Relaxed structures: Ir2CoAl3

In Ir2CoAl3, every Ir atom was replaced by Ru, Rh, Ag or Pt. Each began in the structure of Ir2CoAl3, and the atoms and the lattice relaxed within its symmetry.

Ir2CoAl3 (P4/mmm), spin-polarized, relaxed in LDA (VASP):
{"group": "P4/mmm", "cell": {"a": 2.931, "c": 8.725}, "sites": [["Al", "1d", 0.5, 0.5, 0.5], ["Al", "2h", 0.5, 0.5, 0.1518], ["Co", "1a", 0, 0, 0], ["Ir", "2g", 0, 0, 0.3269]]}

Ir2CoAl3 (P4/mmm), spin-polarized, relaxed in MS0 (VASP):
{"group": "P4/mmm", "cell": {"a": 2.948, "c": 8.747}, "sites": [["Al", "1d", 0.5, 0.5, 0.5], ["Al", "2h", 0.5, 0.5, 0.1535], ["Co", "1a", 0, 0, 0], ["Ir", "2g", 0, 0, 0.3274]]}

Ir2CoAl3 (P4/mmm), spin-polarized, relaxed in r2SCAN+rVV10 (our DFT code):
{"group": "P4/mmm", "cell": {"a": 2.947, "c": 8.76}, "sites": [["Al", "1d", 0.5, 0.5, 0.5], ["Al", "2h", 0.5, 0.5, 0.1528], ["Co", "1a", 0, 0, 0], ["Ir", "2g", 0, 0, 0.3275]]}

Ir2CoAl3 (P4/mmm), spin-polarized, relaxed in HISS (our DFT code):
{"group": "P4/mmm", "cell": {"a": 2.926, "c": 8.923}, "sites": [["Al", "1d", 0.5, 0.5, 0.5], ["Al", "2h", 0.5, 0.5, 0.1556], ["Co", "1a", 0, 0, 0], ["Ir", "2g", 0, 0, 0.3298]]}

Ir2CoAl3 (P4/mmm), spin-polarized, relaxed in HSE06 (our DFT code):
{"group": "P4/mmm", "cell": {"a": 2.937, "c": 8.931}, "sites": [["Al", "1d", 0.5, 0.5, 0.5], ["Al", "2h", 0.5, 0.5, 0.1551], ["Co", "1a", 0, 0, 0], ["Ir", "2g", 0, 0, 0.3292]]}

Ir2CoAl3 (P4/mmm), spin-polarized, relaxed in optB88-vdW (SIESTA):
{"group": "P4/mmm", "cell": {"a": 2.984, "c": 8.883}, "sites": [["Al", "1d", 0.5, 0.5, 0.5], ["Al", "2h", 0.5, 0.5, 0.1527], ["Co", "1a", 0, 0, 0], ["Ir", "2g", 0, 0, 0.3272]]}

Ru2CoAl3 (P4/mmm), relaxed in r2SCAN+rVV10 (our DFT code):
{"group": "P4/mmm", "cell": {"a": 2.934, "c": 8.777}, "sites": [["Al", "1d", 0.5, 0.5, 0.5], ["Al", "2h", 0.5, 0.5, 0.1598], ["Co", "1a", 0, 0, 0], ["Ru", "2g", 0, 0, 0.3269]]}

Ru2CoAl3 (P4/mmm), relaxed in HISS (our DFT code):
{"group": "P4/mmm", "cell": {"a": 2.922, "c": 8.704}, "sites": [["Al", "1d", 0.5, 0.5, 0.5], ["Al", "2h", 0.5, 0.5, 0.1625], ["Co", "1a", 0, 0, 0], ["Ru", "2g", 0, 0, 0.3269]]}

Ru2CoAl3 (P4/mmm), relaxed in HSE06 (our DFT code):
{"group": "P4/mmm", "cell": {"a": 2.93, "c": 8.762}, "sites": [["Al", "1d", 0.5, 0.5, 0.5], ["Al", "2h", 0.5, 0.5, 0.1617], ["Co", "1a", 0, 0, 0], ["Ru", "2g", 0, 0, 0.3268]]}

Rh2CoAl3 (P4/mmm), spin-polarized, relaxed in LDA (VASP):
{"group": "P4/mmm", "cell": {"a": 2.912, "c": 8.682}, "sites": [["Al", "1d", 0.5, 0.5, 0.5], ["Al", "2h", 0.5, 0.5, 0.1545], ["Co", "1a", 0, 0, 0], ["Rh", "2g", 0, 0, 0.3285]]}

Rh2CoAl3 (P4/mmm), spin-polarized, relaxed in MS0 (VASP):
{"group": "P4/mmm", "cell": {"a": 2.945, "c": 8.714}, "sites": [["Al", "1d", 0.5, 0.5, 0.5], ["Al", "2h", 0.5, 0.5, 0.1548], ["Co", "1a", 0, 0, 0], ["Rh", "2g", 0, 0, 0.3285]]}

Rh2CoAl3 (P4/mmm), spin-polarized, relaxed in r2SCAN+rVV10 (our DFT code):
{"group": "P4/mmm", "cell": {"a": 2.938, "c": 8.719}, "sites": [["Al", "1d", 0.5, 0.5, 0.5], ["Al", "2h", 0.5, 0.5, 0.1544], ["Co", "1a", 0, 0, 0], ["Rh", "2g", 0, 0, 0.3288]]}

Rh2CoAl3 (P4/mmm), spin-polarized, relaxed in HISS (our DFT code):
{"group": "P4/mmm", "cell": {"a": 2.923, "c": 8.872}, "sites": [["Al", "1d", 0.5, 0.5, 0.5], ["Al", "2h", 0.5, 0.5, 0.1577], ["Co", "1a", 0, 0, 0], ["Rh", "2g", 0, 0, 0.3308]]}

Rh2CoAl3 (P4/mmm), spin-polarized, relaxed in HSE06 (our DFT code):
{"group": "P4/mmm", "cell": {"a": 2.931, "c": 8.888}, "sites": [["Al", "1d", 0.5, 0.5, 0.5], ["Al", "2h", 0.5, 0.5, 0.1571], ["Co", "1a", 0, 0, 0], ["Rh", "2g", 0, 0, 0.3304]]}

Ag2CoAl3 (P4/mmm), spin-polarized, relaxed in PBEsol (our DFT code):
{"group": "P4/mmm", "cell": {"a": 2.911, "c": 10.162}, "sites": [["Ag", "2g", 0, 0, 0.3183], ["Al", "1d", 0.5, 0.5, 0.5], ["Al", "2h", 0.5, 0.5, 0.1329], ["Co", "1a", 0, 0, 0]]}

Ag2CoAl3 (P4/mmm), spin-polarized, relaxed in LDA (VASP):
{"group": "P4/mmm", "cell": {"a": 2.892, "c": 10.01}, "sites": [["Ag", "2g", 0, 0, 0.3182], ["Al", "1d", 0.5, 0.5, 0.5], ["Al", "2h", 0.5, 0.5, 0.1331], ["Co", "1a", 0, 0, 0]]}

Ag2CoAl3 (P4/mmm), spin-polarized, relaxed in MS0 (VASP):
{"group": "P4/mmm", "cell": {"a": 2.968, "c": 9.787}, "sites": [["Ag", "2g", 0, 0, 0.3175], ["Al", "1d", 0.5, 0.5, 0.5], ["Al", "2h", 0.5, 0.5, 0.1363], ["Co", "1a", 0, 0, 0]]}

Ag2CoAl3 (P4/mmm), spin-polarized, relaxed in r2SCAN+rVV10 (our DFT code):
{"group": "P4/mmm", "cell": {"a": 2.932, "c": 10.053}, "sites": [["Ag", "2g", 0, 0, 0.3172], ["Al", "1d", 0.5, 0.5, 0.5], ["Al", "2h", 0.5, 0.5, 0.1327], ["Co", "1a", 0, 0, 0]]}

Ag2CoAl3 (P4/mmm), spin-polarized, relaxed in HISS (our DFT code):
{"group": "P4/mmm", "cell": {"a": 2.969, "c": 9.979}, "sites": [["Ag", "2g", 0, 0, 0.3151], ["Al", "1d", 0.5, 0.5, 0.5], ["Al", "2h", 0.5, 0.5, 0.1317], ["Co", "1a", 0, 0, 0]]}

Ag2CoAl3 (P4/mmm), spin-polarized, relaxed in HSE06 (our DFT code):
{"group": "P4/mmm", "cell": {"a": 2.976, "c": 9.972}, "sites": [["Ag", "2g", 0, 0, 0.3156], ["Al", "1d", 0.5, 0.5, 0.5], ["Al", "2h", 0.5, 0.5, 0.132], ["Co", "1a", 0, 0, 0]]}

Pt2CoAl3 (P4/mmm), relaxed in LDA (VASP):
{"group": "P4/mmm", "cell": {"a": 2.804, "c": 9.939}, "sites": [["Al", "1d", 0.5, 0.5, 0.5], ["Al", "2h", 0.5, 0.5, 0.1425], ["Co", "1a", 0, 0, 0], ["Pt", "2g", 0, 0, 0.3226]]}

Pt2CoAl3 (P4/mmm), relaxed in MS0 (VASP):
{"group": "P4/mmm", "cell": {"a": 2.8, "c": 10.071}, "sites": [["Al", "1d", 0.5, 0.5, 0.5], ["Al", "2h", 0.5, 0.5, 0.1452], ["Co", "1a", 0, 0, 0], ["Pt", "2g", 0, 0, 0.3235]]}

Pt2CoAl3 (P4/mmm), relaxed in r2SCAN+rVV10 (our DFT code):
{"group": "P4/mmm", "cell": {"a": 2.822, "c": 9.976}, "sites": [["Al", "1d", 0.5, 0.5, 0.5], ["Al", "2h", 0.5, 0.5, 0.1436], ["Co", "1a", 0, 0, 0], ["Pt", "2g", 0, 0, 0.3226]]}

Pt2CoAl3 (P4/mmm), relaxed in HISS (our DFT code):
{"group": "P4/mmm", "cell": {"a": 2.792, "c": 10.088}, "sites": [["Al", "1d", 0.5, 0.5, 0.5], ["Al", "2h", 0.5, 0.5, 0.1408], ["Co", "1a", 0, 0, 0], ["Pt", "2g", 0, 0, 0.3233]]}

Pt2CoAl3 (P4/mmm), relaxed in HSE06 (our DFT code):
{"group": "P4/mmm", "cell": {"a": 2.807, "c": 10.098}, "sites": [["Al", "1d", 0.5, 0.5, 0.5], ["Al", "2h", 0.5, 0.5, 0.1424], ["Co", "1a", 0, 0, 0], ["Pt", "2g", 0, 0, 0.3235]]}

Pt2CoAl3 (P4/mmm), relaxed in optB88-vdW (SIESTA):
{"group": "P4/mmm", "cell": {"a": 2.93, "c": 9.685}, "sites": [["Al", "1d", 0.5, 0.5, 0.5], ["Al", "2h", 0.5, 0.5, 0.1447], ["Co", "1a", 0, 0, 0], ["Pt", "2g", 0, 0, 0.3217]]}

Ag2CoAl3 (P4/mmm), held on the lattice of Ir2CoAl3, relaxed in r2SCAN (our DFT code):
{"group": "P4/mmm", "cell": {"a": 2.954, "c": 8.779}, "sites": [["Ag", "2g", 0, 0, 0.321], ["Al", "1d", 0.5, 0.5, 0.5], ["Al", "2h", 0.5, 0.5, 0.1409], ["Co", "1a", 0, 0, 0]]}

Ag2CoAl3 (P4/mmm), held on the lattice of Ir2CoAl3, relaxed in PBEsol (our DFT code):
{"group": "P4/mmm", "cell": {"a": 2.946, "c": 8.771}, "sites": [["Ag", "2g", 0, 0, 0.3211], ["Al", "1d", 0.5, 0.5, 0.5], ["Al", "2h", 0.5, 0.5, 0.141], ["Co", "1a", 0, 0, 0]]}

Ag2CoAl3 (P4/mmm), held on the lattice of Ir2CoAl3, relaxed in LDA (VASP):
{"group": "P4/mmm", "cell": {"a": 2.931, "c": 8.724}, "sites": [["Ag", "2g", 0, 0, 0.3208], ["Al", "1d", 0.5, 0.5, 0.5], ["Al", "2h", 0.5, 0.5, 0.1409], ["Co", "1a", 0, 0, 0]]}

Ag2CoAl3 (P4/mmm), held on the lattice of Ir2CoAl3, relaxed in MS0 (VASP):
{"group": "P4/mmm", "cell": {"a": 2.948, "c": 8.747}, "sites": [["Ag", "2g", 0, 0, 0.3208], ["Al", "1d", 0.5, 0.5, 0.5], ["Al", "2h", 0.5, 0.5, 0.1424], ["Co", "1a", 0, 0, 0]]}

Ag2CoAl3 (P4/mmm), held on the lattice of Ir2CoAl3, relaxed in r2SCAN+rVV10 (our DFT code):
{"group": "P4/mmm", "cell": {"a": 2.947, "c": 8.76}, "sites": [["Ag", "2g", 0, 0, 0.3211], ["Al", "1d", 0.5, 0.5, 0.5], ["Al", "2h", 0.5, 0.5, 0.1411], ["Co", "1a", 0, 0, 0]]}

Ag2CoAl3 (P4/mmm), held on the lattice of Ir2CoAl3, relaxed in HISS (our DFT code):
{"group": "P4/mmm", "cell": {"a": 2.926, "c": 8.922}, "sites": [["Ag", "2g", 0, 0, 0.3179], ["Al", "1d", 0.5, 0.5, 0.5], ["Al", "2h", 0.5, 0.5, 0.1377], ["Co", "1a", 0, 0, 0]]}

Ag2CoAl3 (P4/mmm), held on the lattice of Ir2CoAl3, relaxed in HSE06 (our DFT code):
{"group": "P4/mmm", "cell": {"a": 2.937, "c": 8.93}, "sites": [["Ag", "2g", 0, 0, 0.3183], ["Al", "1d", 0.5, 0.5, 0.5], ["Al", "2h", 0.5, 0.5, 0.1384], ["Co", "1a", 0, 0, 0]]}
